Relaxed structures: Cd3Zn2S3Te2

Films of Cd3Zn2S3Te2 with (010) faces were cut to different thicknesses. Each has the bulk's composition, and bare surfaces. Indices refer to the conventional cell of the ordered crystal (Cm). The in-plane lattice was held at the bulk's, and all atoms relaxed.

The (010) surface of Cd3Zn2S3Te2 (Cm), 4.2 Å film, relaxed in HSE06:
20
Lattice="12.6955 -0.0031 0 -2.814 9.9508 0 0 0 15.0865" pbc="T T F"
Te 4.404 7.218 5.94
Te -1.177 9.555 6.153
S 8.667 1.43 6.359
S 10.002 5.403 6.523
S 3.157 3.379 6.628
Cd 6.219 9.014 6.995
Zn 4.71 4.961 7.201
Cd -0.935 7.007 7.219
Zn 3.396 1.192 7.253
Cd 10.26 3.066 7.333
Zn 8.337 6.166 7.833
Cd 2.506 8.043 7.754
Cd 6.82 2.03 7.867
Zn 9.651 9.935 7.885
Cd 1.279 4.041 8.091
S 8.098 8.353 8.459
S 5.061 0.429 8.563
S 0.912 6.407 8.727
Te 6.578 4.578 8.934
Te -0.537 2.244 9.147

The (010) surface of Cd3Zn2S3Te2 (Cm), 4.2 Å film, relaxed in PBEsol:
20
Lattice="12.5384 0.0021 0 -2.7751 9.8329 0 0 0 15.0865" pbc="T T F"
Te 4.357 7.137 5.947
Te -1.162 9.443 6.163
S 8.568 1.407 6.334
S 9.873 5.353 6.514
S 3.123 3.339 6.578
Cd 6.153 8.906 7.035
Zn 4.648 4.9 7.202
Cd -0.917 6.924 7.25
Zn 3.355 1.186 7.252
Cd 10.124 3.038 7.344
Cd 2.467 7.953 7.742
Cd 6.74 2.009 7.837
Zn 8.237 6.103 7.834
Zn 9.53 9.818 7.884
Cd 1.271 3.988 8.052
S 8.005 8.256 8.509
S 4.991 0.435 8.573
S 0.912 6.323 8.753
Te 6.495 4.528 8.924
Te -0.525 2.219 9.139

The (010) surface of Cd3Zn2S3Te2 (Cm), 4.2 Å film, relaxed in r2SCAN:
20
Lattice="12.6483 -0.0003 0 -2.8013 9.918 0 0 0 15.0865" pbc="T T F"
Te 4.392 7.183 5.934
Te -1.169 9.537 6.155
S 8.637 1.421 6.341
S 9.958 5.392 6.522
S 3.163 3.365 6.616
Cd 6.197 8.979 7.012
Zn 4.692 4.945 7.207
Cd -0.936 6.995 7.241
Zn 3.385 1.193 7.256
Cd 10.215 3.057 7.345
Cd 2.491 8.016 7.742
Cd 6.789 2.036 7.846
Zn 8.309 6.152 7.831
Zn 9.616 9.904 7.879
Cd 1.273 4.02 8.074
S 8.086 8.324 8.471
S 5.035 0.433 8.565
S 0.912 6.38 8.745
Te 6.555 4.578 8.931
Te -0.532 2.224 9.152

The (010) surface of Cd3Zn2S3Te2 (Cm), 6.3 Å film, relaxed in HSE06:
30
Lattice="12.6955 -0.0031 0 -2.814 9.9508 0 0 0 17.1729" pbc="T T F"
Te 4.209 7.378 6.109
Te -1.327 9.594 6.248
S 8.446 1.364 6.393
S 3.064 3.381 6.459
S 9.78 5.585 6.533
Cd 10.084 3.153 6.795
Zn 4.656 4.944 6.849
Cd -0.88 6.96 6.873
Cd 6.333 8.982 6.861
Zn 3.429 1.197 6.998
S 4.958 0.478 8.586
Cd 7.201 1.765 8.586
Te -0.606 2.389 8.586
Cd 1.743 3.924 8.586
Te 6.548 4.521 8.586
Zn 8.76 6.084 8.586
S 0.86 6.339 8.586
Cd 2.902 7.914 8.586
S 8.101 8.394 8.586
Zn -2.637 9.798 8.586
Zn 3.429 1.197 10.175
Zn 4.656 4.944 10.324
Cd -0.88 6.96 10.3
Cd 6.333 8.982 10.312
Cd 10.084 3.153 10.378
S 9.78 5.585 10.64
S 3.064 3.381 10.714
S 8.446 1.364 10.78
Te -1.327 9.594 10.925
Te 4.209 7.378 11.064

The (010) surface of Cd3Zn2S3Te2 (Cm), 6.3 Å film, relaxed in PBEsol:
30
Lattice="12.5384 0.0021 0 -2.7751 9.8329 0 0 0 17.1729" pbc="T T F"
Te 4.151 7.291 6.118
Te -1.309 9.491 6.265
S 8.324 1.351 6.384
S 3.027 3.338 6.451
S 9.636 5.538 6.535
Cd 9.94 3.127 6.849
Zn 4.586 4.891 6.898
Cd -0.877 6.881 6.926
Cd 6.246 8.88 6.914
Zn 3.385 1.189 7.045
S 4.919 0.469 8.586
Cd 7.139 1.742 8.586
Te -0.583 2.349 8.586
Cd 1.756 3.86 8.586
Te 6.485 4.473 8.586
Zn 8.668 6.017 8.586
S 0.877 6.249 8.586
Cd 2.896 7.816 8.586
S 8.028 8.296 8.586
Zn -2.576 9.669 8.586
Zn 3.385 1.189 10.128
Cd -0.877 6.881 10.247
Cd 9.94 3.127 10.324
Zn 4.586 4.891 10.275
Cd 6.246 8.88 10.259
S 9.636 5.538 10.638
S 3.027 3.338 10.722
S 8.324 1.351 10.789
Te -1.309 9.491 10.908
Te 4.151 7.291 11.055

The (010) surface of Cd3Zn2S3Te2 (Cm), 6.3 Å film, relaxed in r2SCAN:
30
Lattice="12.6483 -0.0003 0 -2.8013 9.918 0 0 0 17.1729" pbc="T T F"
Te 4.194 7.341 6.101
Te -1.317 9.576 6.252
S 8.4 1.355 6.381
S 3.07 3.363 6.452
S 9.726 5.585 6.535
Cd 10.022 3.153 6.815
Zn 4.632 4.929 6.875
Cd -0.88 6.944 6.896
Cd 6.31 8.946 6.881
Zn 3.413 1.198 7.021
S 4.938 0.474 8.586
Cd 7.181 1.755 8.586
Te -0.604 2.378 8.586
Cd 1.755 3.897 8.586
Te 6.531 4.515 8.586
Zn 8.734 6.074 8.586
S 0.874 6.308 8.586
Cd 2.914 7.884 8.586
S 8.098 8.371 8.586
Zn -2.608 9.768 8.586
Zn 3.413 1.198 10.152
Zn 4.632 4.929 10.298
Cd -0.88 6.944 10.277
Cd 6.31 8.946 10.291
Cd 10.022 3.153 10.358
S 9.726 5.585 10.638
S 3.07 3.363 10.721
S 8.4 1.355 10.792
Te -1.317 9.576 10.921
Te 4.194 7.341 11.072

The (010) surface of Cd3Zn2S3Te2 (Cm), 8.3 Å film, relaxed in HSE06:
40
Lattice="12.6955 -0.0031 0 -2.814 9.9508 0 0 0 19.2594" pbc="T T F"
Te 4.204 7.357 5.99
Te -1.272 9.588 6.162
S 8.453 1.356 6.352
S 3.088 3.381 6.473
S 9.744 5.592 6.535
Cd 10.037 3.17 6.879
Zn 4.639 4.981 6.922
Cd 6.247 8.964 6.94
Cd -0.955 6.984 7.006
Zn 3.382 1.213 7.13
Cd 2.757 7.978 8.325
Zn -2.757 9.817 8.338
Cd 7.133 1.798 8.435
Cd 1.718 3.975 8.494
Zn 8.671 6.086 8.521
Te -0.626 2.417 8.605
S 8.053 8.394 8.589
S 4.914 0.519 8.698
Te 6.483 4.531 8.682
S 0.801 6.353 8.659
S 8.556 1.376 10.6
S 9.855 5.493 10.561
Te -1.272 9.508 10.577
Zn 3.73 1.112 10.738
S 3.112 3.421 10.67
Te 4.315 7.39 10.654
Cd -0.622 6.775 10.824
Cd 6.658 8.949 10.766
Cd 10.511 3.001 10.934
Zn 4.998 4.84 10.921
Zn 8.323 6.187 12.129
Zn 12.393 0.004 12.338
Cd 6.8 2.008 12.253
Cd 1.307 3.99 12.319
Cd 2.282 8.147 12.38
S 4.803 0.618 12.724
S 8.029 8.355 12.786
S 0.698 6.333 12.907
Te 6.483 4.611 13.098
Te 11.959 2.38 13.269

The (010) surface of Cd3Zn2S3Te2 (Cm), 8.3 Å film, relaxed in PBEsol:
40
Lattice="12.5384 0.0021 0 -2.7751 9.8329 0 0 0 19.2594" pbc="T T F"
Te 4.146 7.273 6.019
Te -1.249 9.481 6.188
S 8.336 1.339 6.35
S 3.056 3.338 6.468
S 9.601 5.547 6.549
Cd 9.885 3.145 6.939
Zn 4.568 4.929 6.977
Cd 6.155 8.863 7.016
Cd -0.957 6.908 7.081
Zn 3.335 1.206 7.18
Cd 2.739 7.886 8.347
Zn -2.706 9.691 8.348
Cd 7.057 1.776 8.439
Cd 1.722 3.918 8.495
Zn 8.573 6.018 8.538
Te -0.606 2.381 8.609
S 7.973 8.295 8.614
S 4.859 0.514 8.72
Te 6.411 4.484 8.703
S 0.808 6.269 8.687
S 9.741 5.432 10.539
S 8.465 1.354 10.573
S 3.091 3.378 10.645
Te 4.275 7.299 10.65
Te -1.246 9.399 10.557
Zn 3.692 1.1 10.721
Cd -0.599 6.692 10.821
Cd 6.604 8.836 10.764
Cd 10.396 2.971 10.912
Zn 4.951 4.776 10.912
Zn 8.216 6.124 12.079
Cd 6.699 1.993 12.178
Cd 1.273 3.946 12.244
Zn 12.225 0.014 12.282
Cd 2.229 8.061 12.321
S 4.719 0.629 12.711
S 7.938 8.255 12.792
S 0.679 6.255 12.909
Te 6.408 4.566 13.071
Te 11.803 2.357 13.24

The (010) surface of Cd3Zn2S3Te2 (Cm), 8.3 Å film, relaxed in r2SCAN:
40
Lattice="12.6483 -0.0003 0 -2.8013 9.918 0 0 0 19.2594" pbc="T T F"
Te 4.184 7.321 5.991
Te -1.259 9.566 6.172
S 8.41 1.344 6.334
S 3.095 3.363 6.465
S 9.69 5.592 6.539
Cd 9.969 3.169 6.9
Zn 4.613 4.966 6.945
Cd -0.96 6.969 7.045
Cd 6.218 8.928 6.97
Zn 3.367 1.215 7.152
Cd 2.757 7.954 8.332
Zn -2.73 9.786 8.344
Cd 7.107 1.789 8.426
Cd 1.733 3.954 8.494
Zn 8.641 6.073 8.525
Te -0.619 2.407 8.595
S 8.047 8.369 8.595
S 4.887 0.521 8.711
Te 6.463 4.524 8.682
S 0.808 6.325 8.679
S 9.811 5.48 10.548
S 8.533 1.366 10.581
Te -1.262 9.483 10.577
Zn 3.717 1.114 10.735
S 3.123 3.41 10.664
Te 4.304 7.366 10.665
Cd -0.618 6.748 10.833
Cd 6.656 8.913 10.765
Cd 10.482 2.995 10.928
Zn 4.995 4.827 10.915
Zn 8.29 6.174 12.107
Cd 6.765 2.01 12.214
Zn 12.337 0.007 12.314
Cd 1.294 3.969 12.29
Cd 2.244 8.128 12.359
S 4.766 0.633 12.721
S 8.019 8.322 12.794
S 0.685 6.303 12.925
Te 6.466 4.607 13.087
Te 11.909 2.362 13.269
